Relaxed structures: B6P

One point defect at a time was put into B6P: B vacancy (next to 5 B and 1 P); B-on-P antisite. The perfect cell has 28 atoms. Its lattice was held, and the atoms relaxed.

A neutral B vacancy (next to 5 B and 1 P) in B6P (R-3m), 28-atom cell, relaxed in r2SCAN (VASP):
27
Lattice="-2.9889 0 -5.1769 -5.9778 0 0 0 7.8857 3.4513" pbc="T T T"
B -6.859 2.547 -3.96
B -2.968 0.329 -3.55
B -7.429 3.626 -2.652
B -6.044 2.623 -2.269
B -3.901 6.449 -2.252
B -8.022 6.499 -2.263
P -3.044 3.043 -1.757
B -6.057 4.295 -1.824
P -2.965 0.842 -1.712
B -5.939 1.397 -1.053
B -7.555 7.537 -0.91
B -4.37 7.547 -0.908
B -4.559 0.329 -0.795
B -1.377 0.319 -0.795
B -2.982 6.499 -0.639
P -5.994 4.806 -0.009
P -5.962 7.033 0.009
B -3.023 3.626 0.069
B -4.991 1.369 0.57
B -0.892 1.397 0.56
B -3.007 5.32 0.62
B -1.619 4.295 0.843
B -4.401 4.269 0.91
B -1.998 2.623 1.077
B -5.96 7.547 1.847
B -2.09 5.309 2.245
B -3.955 5.32 2.263

A neutral B vacancy (next to 5 B and 1 P) in B6P (R-3m), 28-atom cell, relaxed in PBEsol (GPAW):
27
Lattice="-2.9848 0 -5.1698 -5.9695 0 0 0 7.8553 3.4465" pbc="T T T"
B -6.859 2.536 -3.96
B -2.964 0.326 -3.548
B -7.406 3.605 -2.645
B -6.019 2.591 -2.302
B -3.898 6.432 -2.25
B -8.016 6.469 -2.255
P -3.054 3.049 -1.763
B -6.027 4.276 -1.834
P -2.963 0.837 -1.711
B -5.931 1.395 -1.053
B -7.546 7.508 -0.91
B -4.363 7.519 -0.908
B -4.554 0.326 -0.793
B -1.375 0.323 -0.794
B -2.976 6.469 -0.645
P -5.98 4.772 -0.006
P -5.954 7.005 0.009
B -3.009 3.605 0.079
B -4.996 1.368 0.562
B -0.892 1.395 0.559
B -3.003 5.307 0.631
B -4.388 4.251 0.913
B -1.616 4.276 0.867
B -2.018 2.591 1.109
B -5.952 7.519 1.845
B -2.099 5.324 2.235
B -3.94 5.307 2.253

A neutral B-on-P antisite in B6P (R-3m), 28-atom cell, spin-polarized, relaxed in r2SCAN (VASP):
{"group": "R3m", "cell": {"a": 5.978, "c": 23.657}, "sites": [["B", "3a", 0, 0, 0.7923], ["B", "9b", 0.0067, 0.5033, 0.1528], ["B", "9b", 0.0216, 0.5108, 0.6525], ["B", "9b", 0.1037, 0.2074, 0.0583], ["B", "9b", 0.1046, 0.2092, 0.5584], ["B", "9b", 0.1757, 0.3513, 0.6811], ["B", "9b", 0.1778, 0.3555, 0.1806], ["B", "9b", 0.2077, 0.1039, 0.9415], ["B", "9b", 0.2136, 0.1068, 0.4414], ["P", "3a", 0, 0, 0.2026], ["P", "3a", 0, 0, 0.2973], ["P", "3a", 0, 0, 0.7081]]}

A neutral B-on-P antisite in B6P (R-3m), 28-atom cell, spin-polarized, relaxed in PBEsol (GPAW):
{"group": "R3m", "cell": {"a": 5.97, "c": 23.566}, "sites": [["B", "3a", 0, 0, 0.7935], ["B", "9b", 0.0048, 0.5024, 0.1525], ["B", "9b", 0.0218, 0.5109, 0.6526], ["B", "9b", 0.1032, 0.2063, 0.0584], ["B", "9b", 0.104, 0.208, 0.5584], ["B", "9b", 0.1755, 0.351, 0.6811], ["B", "9b", 0.1781, 0.3562, 0.1804], ["B", "9b", 0.2068, 0.1034, 0.9414], ["B", "9b", 0.2111, 0.1056, 0.4412], ["P", "3a", 0, 0, 0.2022], ["P", "3a", 0, 0, 0.2973], ["P", "3a", 0, 0, 0.709]]}
